Crystal record: GeZn6O7 (C2/m)

GeZn6O7 was built from CdZn6O7 (C2/m; itself made from ZnO by substitution) by replacing Cd by Ge.

Method
We optimised the atoms and lattice with plane-wave PBE in our DFT code, keeping the symmetry. We then ran the hybrid HSE06 (our DFT code) on the result. For comparison we relaxed it with the machine-learned potential MACE-MPA-0.

Computing times, on virtual CPUs of a shared Intel Xeon (Granite Rapids) server
Method | k-points | One run
PBE (our DFT code) | 11×11×4 | 2.2 min on 2 CPUs
r2SCAN (our DFT code) | 11×11×4 | 5.4 min on 6 CPUs
HSE06 (our DFT code) | 6×6×2 | 2.3 min on 6 CPUs
MACE-MPA-0 | n/a | under 1 s on 1 CPU
One run is the wall time to compute the 14-atom cell from scratch, at fixed geometry with those k-points, plus any analysis of its bands, orbitals and charges, which differs between methods.

A machine-learned potential finds that this structure, once disturbed, distorts and gains at least 54 meV per atom. The HSE06 k-mesh misses a band edge, which was reached by a step of 0.18 eV along the PBE bands.

Structure
The crystal is monoclinic, C2/m (No. 12), with a = 10.308 Å, b = 3.100 Å, c = 9.389 Å, β = 95.6°. Its sites are O 4i (0.1560, 0, 0.086), 4i (0.4256, 0, 0.225), 2c (0, 0, 1/2), 4i (0.2890, 0, 0.638); Zn 4i (0.0734, 0, 0.294), 4i (0.3571, 0, 0.431), 4i (0.7857, 0, 0.153); Ge 2b (0, 1/2, 0).

Stability
At 0 K, MACE-MPA-0 finds it unstable, with imaginary vibration at the zone centre (down to 163i cm⁻¹).

Properties
Property | Method and value
Band gap (eV) | PBE gives 0.94, HSE06 gives 1.97
Formation energy (eV/atom) | PBE gives −1.158, MACE-MPA-0 gives −1.308
Volume per atom (Å³) | PBE gives 10.66, MACE-MPA-0 gives 10.67
Bulk modulus (GPa) | MACE-MPA-0 gives 147
Harmonic-mean electron mass (m_e) | PBE gives 0.329

In PBE the gap is indirect; the valence edge is mainly O p and Ge s; the conduction edge is mainly Zn s, O p and O s. Local-orbital LDA in the program SIESTA disagrees on the formation energy, giving −1.710 eV/atom.